Crystal record: HfTa4NbN6 (Cm)

This crystal was modelled from HfNb5N6 (C2/m; itself made from NbN by substitution) by replacing 80% of the Nb by Ta in an ordered pattern.

Structure relaxed by PBE in a DFT program. Relaxed separately: the machine-learned potential SevenNet-0.

Computing times, on virtual CPUs of a shared Intel Xeon (Granite Rapids) server
Method | k-points | One run
PBE | 11×7×11 | 5.4 min on 2 CPUs
r2SCAN | 11×7×11 | 3.5 min on 2 CPUs
SevenNet-0 | n/a | under 1 s on 1 CPU
One run is the wall time to compute the 12-atom cell from scratch, at fixed geometry with those k-points, plus any analysis of its bands, orbitals and charges, which differs between methods.

The density of states is a broadened average over interpolated bands, and can be 20% or more from the value at the Fermi level itself.

data_HfTa4NbN6
_symmetry_space_group_name_H-M 'Cm'
_symmetry_Int_Tables_number 8
_cell_length_a 16.246
_cell_length_b 3.11
_cell_length_c 5.511
_cell_angle_alpha 90
_cell_angle_beta 108.78
_cell_angle_gamma 90
loop_
_atom_site_label
_atom_site_fract_x
_atom_site_fract_y
_atom_site_fract_z
N1 0.2411 0 0.2196
N2 0.7548 0 0.7807
N3 0.5883 0 0.9312
N4 0.082 0 0.3894
N5 0.9217 0 0.5867
N6 0.4122 0 0.0897
Ta1 0.1606 0 0.7997
Ta2 0.6729 0 0.3593
Ta3 0.507 0 0.5066
Ta4 0.8341 0 0.2015
Nb1 0.3287 0 0.6442
Hf1 0.9967 0 0.9914

Method | Formation energy (eV/atom) | Volume per atom (Å³) | Bulk modulus (GPa) | Density of states within 0.4 eV of E_F (states/eV per atom)
PBE | −1.033 | 10.99 | n/a | 0.33
SevenNet-0 | −1.171 | 11.04 | 315 | n/a

It has no band gap in PBE.

At 0 K, SevenNet-0 finds no imaginary vibration in a supercell of 24 atoms.